NbIr2Fe (Cmcm)

NbIr2Fe was built from NbIr2Co (Cmcm) by replacing Co by Fe.

VASP relaxed the cell in PBEsol, with PBE PAW potentials (Fe, Nb_sv, Ir), a 450 eV cutoff, Gaussian smearing of 0.1 eV. That geometry also served for r2SCAN (VASP) and MVS (VASP). A copy was also relaxed with the machine-learned potential MACE-MPA-0.

Computing times, on virtual CPUs of a shared Intel Xeon server
Method | k-points | One run
PBEsol (VASP) | 8×8×9 | not given
r2SCAN (VASP) | 8×8×9 | not given
MVS (VASP) | 8×8×9 | not given
MACE-MPA-0 | n/a | under 1 s on 1 CPU
PBEsol+DMFT (w2dynamics) | 8×8×8 | 14 min on 8 CPUs
One run is the wall time to compute the 8-atom cell from scratch, at fixed geometry with those k-points, plus any analysis of its bands, orbitals and charges, which differs between methods. DMFT's k-points and times are for primitive cells, which can have fewer atoms, and one run covers its bands and all the iterations of its loop.

MVS is the meta-GGA “made very simple”, a forerunner of SCAN. The density of states is a broadened average over interpolated bands, and can be 20% or more from the value at the Fermi level itself. Bulk NbIr2Fe was computed with parallel spins. At its relaxed geometry under PBEsol, the lower of two antiparallel starts ends within 15 meV per magnetic atom, so the true order is left open.

Property | Method and value
Formation energy (eV/atom) | PBEsol gives −0.446, MACE-MPA-0 gives −0.413
Spin moment per atom (μB) | PBEsol gives 0.17, r2SCAN gives 0.40, MVS gives 0.57
Volume per atom (Å³) | PBEsol gives 13.78, MACE-MPA-0 gives 14.41
Bulk modulus (GPa) | MACE-MPA-0 gives 262
Density of states at E_F (states/eV per atom) | PBEsol gives 0.82, r2SCAN gives 0.99, MVS gives 0.89

It has no band gap in PBEsol, and the states at the Fermi level are mainly Fe d and Ir d. Dynamical mean-field theory (PBEsol+DMFT in w2dynamics; U = 6.6 eV and J = 0.82 eV on Fe d; U = 3 eV and J = 0.48 eV on Nb d) describes the paramagnet at 600 K. Such results depend on U and J. The paramagnet is a Fermi liquid. It has a mass enhancement of 1.5 and no large unscreened d moment.

At 0 K, MACE-MPA-0 finds no imaginary vibration in a supercell of 64 atoms.

The crystal is orthorhombic (Cmcm). Its primitive cell in POSCAR format:
NbIr2Fe
1.0
2.7113 -4.6839 0
2.7113 4.6839 0
0 0 4.3396
Fe Nb Ir
2 2 4
Direct
0.3382 0.6618 0.75
0.6618 0.3382 0.25
0.831 0.169 0.75
0.169 0.831 0.25
0.8274 0.6574 0.75
0.1726 0.3426 0.25
0.6574 0.8274 0.25
0.3426 0.1726 0.75